Eu4GeSiS8 (Pmc21)

The starting structure is that of Ba4GeSiS8 (Pmc21), with Ba replaced by Eu.

VASP relaxed the atoms and the lattice in PBE+U, with PBE PAW potentials (Si, S, Ge_d, Eu), a 520 eV cutoff, Gaussian smearing of 0.05 eV, U = 6 eV on Eu f and 4×2×3 k-points along the computed cell's own vectors. The spins are collinear and spin–orbit coupling is left out, so no moment has an orbital part. An atom's moment is the part within a sphere round it, so the atoms' moments needn't add up to the cell's. In a test, a search of spin orders like the one below ended with antiparallel spins for three in four known antiferromagnets, and with parallel ones for seven in eight ferromagnets.

Computing times, on virtual CPUs of a shared Intel Xeon server
Method | k-points | Work | Runs | Total CPU time
PBE+U (VASP) | 4×2×3 | 1 cell of 28 atoms, relaxed | 4 | 31 h
A total includes any relaxation, mostly from another method's geometry, and further runs for band edges, spin states, other properties or references, whose cells and meshes can differ.

A machine-learned potential finds that the relaxed structure, once disturbed, distorts and gains about 30 meV per atom or more. The PBE+U formation energy is against the pure elements, each relaxed by the same method. It includes the fitted corrections of Wang et al. (2021) that the Materials Project uses: −0.503 eV for each S. In a test on known compounds, such values lay typically 0.05 eV per atom from measured enthalpies, and over 0.18 in one case of ten. It doesn't show whether the crystal is stable against other compounds.

The crystal is orthorhombic, Pmc21 (No. 26), with a = 6.658 Å, b = 12.047 Å, c = 8.749 Å. These and the sites are of the conventional cell, and the computed one has 28 atoms.

Element | Site | Position | Spin moment in PBE+U (μB)
Si | 2a | 0, 0.1974, 0.7371 | 0.00
S | 4c | 0.2576, 0.1321, 0.8470 | −0.02
S | 4c | 0.2310, 0.3685, 0.1470 | −0.02
S | 2b | 1/2, 0.1211, 0.2330 | −0.02
S | 2a | 0, 0.6273, 0.2683 | −0.02
S | 2b | 1/2, 0.6436, 0.0067 | −0.02
S | 2a | 0, 0.1518, 0.5006 | −0.02
Ge | 2b | 1/2, 0.3042, 0.2624 | 0.00
Eu | 2b | 1/2, 0.6547, 0.3625 | 6.74
Eu | 2a | 0, 0.1514, 0.1378 | 6.74
Eu | 2b | 1/2, 0.0914, 0.5587 | 6.74
Eu | 2a | 0, 0.4145, 0.4449 | 6.74

Property | Method and value
Net spin moment of the 28-atom cell | PBE+U gives 56.00 μB
Formation energy | PBE+U gives −1.699 eV/atom
Volume | PBE+U gives 25.07 Å³ per atom

In PBE+U the state given has parallel spins, and a gap at the computed k-points. Its spins started with sizes of 7 μB on Eu. The crystal was first relaxed from a start with parallel spins, and two other patterns of signs were then tried at that geometry. The first state is the one given. The nearest other had antiparallel spins that cancel, and lay within 1 meV per atom of Eu of it, above or below. So small a difference leaves the true order open. The relaxation kept the symmetry of the atoms and their starting spins. Any distortions of under 0.02 Å were then averaged out.